La9Ni2Sn3 (P-3m1)

La9Ni2Sn3 was built from La9Co2Sn3 (P-3m1) by replacing Co by Ni.

Structure relaxed by r2SCAN in the program VASP. Relaxed separately: PBEsol (VASP), the machine-learned potential PET-OMat-S and SG4 (VASP).

Computing times, on virtual CPUs of a shared Intel Xeon server
Method | k-points | One run
r2SCAN (VASP) | 5×5×4 | 7.9 min on 16 CPUs
PBEsol (VASP) | 5×5×4 | 4 min on 16 CPUs
SG4 (VASP) | 5×5×4 | 3.8 min on 16 CPUs
PET-OMat-S | n/a | under 1 s on 1 CPU
One run is the wall time to compute the 14-atom cell from scratch, at fixed geometry with those k-points, plus any analysis of its bands, orbitals and charges, which differs between methods.

A machine-learned potential finds that this structure, once disturbed, distorts and gains at least 13 meV per atom. The properties listed below are for a state with no moment on Ni. SG4 is a GGA for solids, built on the semiclassical atom's expansion to fourth order. The density of states is a broadened average over interpolated bands, and can be 20% or more from the value at the Fermi level itself.

Trigonal, P-3m1 (No. 164), with a = 7.424 Å, c = 9.094 Å
Ni 2d (1/3, 2/3, 0.181)
Sn 1a (0, 0, 0), 2d (2/3, 1/3, 0.334)
La 3e (0, 1/2, 0), 6i (0.1615, 0.3230, 0.340)

Formation energy (eV/atom): r2SCAN gives −0.501, PBEsol gives −0.431, PET-OMat-S gives −0.422
Volume per atom (Å³): r2SCAN gives 31.00, PBEsol gives 29.30, PET-OMat-S gives 31.31, SG4 gives 29.27
Bulk modulus (GPa): PET-OMat-S gives 38
Density of states within 0.4 eV of E_F (states/eV per atom): r2SCAN gives 0.99, PBEsol gives 1.00, SG4 gives 1.00

It has no band gap in r2SCAN. PBEsol in the program GPAW has no result, as it didn't converge within the allowed steps.

At 0 K, PET-OMat-S finds a vibration that is very soft or unstable.